Relaxed structures: Ti3Ir

In Ti3Ir, one Ir atom in 8 was replaced by Fe or Pt. All runs used one cell of 32 atoms, in which the atoms and the lattice relaxed.

Fe substituting for Ir in Ti3Ir (Pm-3n), 1 in 8, spin-polarized, relaxed in PBE (VASP):
{"group": "Im-3", "cell": {"a": 10.003}, "sites": [["Fe", "2a", 0, 0, 0], ["Ir", "6b", 0, 0, 0.5], ["Ir", "8c", 0.25, 0.25, 0.25], ["Ti", "24g", 0, 0.2476, 0.1239], ["Ti", "24g", 0, 0.2504, 0.3747]]}
